Relaxed structures: MoSeTe

The Se and Te atoms of MoSeTe were arranged in different patterns on the sites that they share. All patterns used one cell of 12 atoms with 8 of these sites, and the atoms and the lattice relaxed.

MoSeTe (P3m1), P3m1 order with 14% unlike pairs, relaxed in rev-vdW-DF2 (Quantum ESPRESSO):
{"group": "P3m1", "cell": {"a": 3.425, "c": 27.161}, "sites": [["Mo", "1a", 0, 0, 0.4943], ["Mo", "1a", 0, 0, 0.9946], ["Mo", "1b", "1/3", "2/3", 0.2445], ["Mo", "1b", "1/3", "2/3", 0.76], ["Se", "1a", 0, 0, 0.185], ["Se", "1a", 0, 0, 0.8196], ["Se", "1b", "1/3", "2/3", 0.4348], ["Se", "1b", "1/3", "2/3", 0.9352], ["Te", "1a", 0, 0, 0.3137], ["Te", "1a", 0, 0, 0.6909], ["Te", "1b", "1/3", "2/3", 0.0639], ["Te", "1b", "1/3", "2/3", 0.5636]]}

MoSeTe (P3m1), P3m1 order with 7% unlike pairs, relaxed in rev-vdW-DF2 (Quantum ESPRESSO):
{"group": "P3m1", "cell": {"a": 3.423, "c": 27.16}, "sites": [["Mo", "1a", 0, 0, 0.0014], ["Mo", "1a", 0, 0, 0.4875], ["Mo", "1b", "1/3", "2/3", 0.2522], ["Mo", "1b", "1/3", "2/3", 0.7522], ["Se", "1a", 0, 0, 0.1921], ["Se", "1a", 0, 0, 0.3125], ["Se", "1b", "1/3", "2/3", 0.428], ["Se", "1b", "1/3", "2/3", 0.9419], ["Te", "1a", 0, 0, 0.6836], ["Te", "1a", 0, 0, 0.8211], ["Te", "1b", "1/3", "2/3", 0.0707], ["Te", "1b", "1/3", "2/3", 0.5568]]}
